Relaxed structures: CaMnO3

The crystal structure of CaMnO3 was changed from P63/mmc to Pm-3m or Pnma. The composition was held, and the atoms and the lattice relaxed within each structure's symmetry.

CaMnO3 (P63/mmc), spin-polarized, not the ground state, unstable to distortion according to a learned potential, relaxed in LDA (VASP):
{"group": "P6_3/mmc", "cell": {"a": 5.212, "c": 8.899}, "sites": [["Ca", "2a", 0, 0, 0], ["Ca", "2c", "1/3", "2/3", 0.25], ["Mn", "4f", "1/3", "2/3", 0.6148], ["O", "6g", 0, 0.5, 0], ["O", "6h", 0.174, 0.3479, 0.75]]}

CaMnO3 (P63/mmc), spin-polarized, not the ground state, unstable to distortion according to a learned potential, relaxed in r2SCAN (VASP):
{"group": "P6_3/mmc", "cell": {"a": 5.316, "c": 9.038}, "sites": [["Ca", "2a", 0, 0, 0], ["Ca", "2c", "1/3", "2/3", 0.25], ["Mn", "4f", "1/3", "2/3", 0.6142], ["O", "6g", 0, 0.5, 0], ["O", "6h", 0.1761, 0.3521, 0.75]]}

CaMnO3 (Pm-3m), spin-polarized, not the ground state, unstable to distortion according to a learned potential, relaxed in LDA (VASP):
{"group": "Pm-3m", "cell": {"a": 3.681}, "sites": [["Ca", "1b", 0.5, 0.5, 0.5], ["Mn", "1a", 0, 0, 0], ["O", "3d", 0, 0, 0.5]]}

CaMnO3 (Pnma), spin-polarized, not the ground state, relaxed in LDA (VASP):
{"group": "Pnma", "cell": {"a": 5.223, "b": 7.325, "c": 5.163}, "sites": [["Ca", "4c", 0.0444, 0.25, 0.991], ["Mn", "4b", 0, 0, 0.5], ["O", "4c", 0.013, 0.75, 0.5734], ["O", "8d", 0.2096, 0.538, 0.2086]]}
